Relaxed structures: GaBO3

A uniaxial stress strained GaBO3 along [0001]. Positive strain is tensile. The atoms and the rest of the lattice relaxed, so that the only stress is the imposed one.

GaBO3 (R-3c), relaxed in LDA (GPAW):
{"group": "R-3c", "cell": {"a": 4.574, "c": 14.073}, "sites": [["B", "6a", 0, 0, 0.25], ["Ga", "6b", 0, 0, 0], ["O", "18e", 0, 0.2998, 0.75]]}

GaBO3 (R-3c), -1.6% uniaxial strain along [0001], relaxed in PBEsol (VASP):
{"group": "R-3c", "cell": {"a": 4.604, "c": 13.945}, "sites": [["B", "6a", 0, 0, 0.25], ["Ga", "6b", 0, 0, 0], ["O", "18e", 0, 0.3003, 0.25]]}

GaBO3 (R-3c), -0.8% uniaxial strain along [0001], relaxed in PBEsol (VASP):
{"group": "R-3c", "cell": {"a": 4.597, "c": 14.059}, "sites": [["B", "6a", 0, 0, 0.25], ["Ga", "6b", 0, 0, 0], ["O", "18e", 0, 0.3007, 0.25]]}

GaBO3 (R-3c), +0.8% uniaxial strain along [0001], relaxed in PBEsol (VASP):
{"group": "R-3c", "cell": {"a": 4.583, "c": 14.285}, "sites": [["B", "6a", 0, 0, 0.25], ["Ga", "6b", 0, 0, 0], ["O", "18e", 0, 0.3016, 0.75]]}

GaBO3 (R-3c), +1.6% uniaxial strain along [0001], relaxed in PBEsol (VASP):
{"group": "R-3c", "cell": {"a": 4.577, "c": 14.399}, "sites": [["B", "6a", 0, 0, 0.25], ["Ga", "6b", 0, 0, 0], ["O", "18e", 0, 0.3021, 0.75]]}

GaBO3 (R-3c), +1.6% uniaxial strain along [0001], relaxed in LDA (GPAW):
{"group": "R-3c", "cell": {"a": 4.559, "c": 14.298}, "sites": [["B", "6a", 0, 0, 0.25], ["Ga", "6b", 0, 0, 0], ["O", "18e", 0, 0.3008, 0.75]]}

GaBO3 (R-3c), +1.6% uniaxial strain along [0001], other dimensions held, relaxed in PBEsol (VASP):
{"group": "R-3c", "cell": {"a": 4.59, "c": 14.399}, "sites": [["B", "6a", 0, 0, 0.25], ["Ga", "6b", 0, 0, 0], ["O", "18e", 0, 0.3015, 0.25]]}
